Crystal record: Sr6AlInN6 (P-6)

This crystal was derived from Sr3AlN3 (P63/m) by replacing 50% of the Al by In in an ordered pattern.

How was it computed?
The geometry is from PBEsol (VASP, 520 eV cutoff) under symmetry constraints. Single-point runs followed with the hybrid B3LYP (VASP) and r2SCAN (VASP). Values from the machine-learned potential PET-OMat-S+D3(BJ) follow a separate relaxation.

Computing times, on virtual CPUs of a shared server
Method | k-points | One run
PBEsol (VASP) | 4×4×5 | 4 min on 2 CPUs
r2SCAN (VASP) | 4×4×5 | 3.4 min on 6 CPUs
B3LYP (VASP) | 2×2×3 | 3.1 min on 16 CPUs
PET-OMat-S+D3(BJ) | n/a | under 1 s on 1 CPU
One run is the wall time to compute the 14-atom cell from scratch, at fixed geometry with those k-points, plus any analysis of its bands, orbitals and charges, which differs between methods.

Where are the atoms?
data_Sr6AlInN6
_symmetry_space_group_name_H-M 'P-6'
_symmetry_Int_Tables_number 174
_cell_length_a 7.663
_cell_length_b 7.663
_cell_length_c 5.359
_cell_angle_alpha 90
_cell_angle_beta 90
_cell_angle_gamma 120
loop_
_atom_site_label
_atom_site_fract_x
_atom_site_fract_y
_atom_site_fract_z
N1 0.3759 0.2964 0.5
N2 0.1011 0.4145 0
In1 0.6667 0.3333 0.5
Al1 0.3333 0.6667 0
Sr1 0.3491 0.2847 0
Sr2 0.076 0.3589 0.5

What is known of its stability?
At 0 K, PET-OMat-S+D3(BJ) finds no imaginary vibration in a supercell of 28 atoms. Its PBEsol energy of mixing from Sr3AlN3 and Sr3InN3 in the P63/m structure is +6 meV/atom.

What does the calculation predict?
Band gap (eV): PBEsol gives 0.43, B3LYP gives 1.84, r2SCAN gives 0.78
Formation energy (eV/atom): PBEsol gives −0.724, PET-OMat-S+D3(BJ) gives −0.770
Volume per atom (Å³): PBEsol gives 19.47, PET-OMat-S+D3(BJ) gives 19.65
Bulk modulus (GPa): PET-OMat-S+D3(BJ) gives 63
Harmonic-mean electron mass (m_e): PBEsol gives 0.184
Harmonic-mean hole mass (m_e): PBEsol gives 1.55

In PBEsol the valence edge is mainly N p.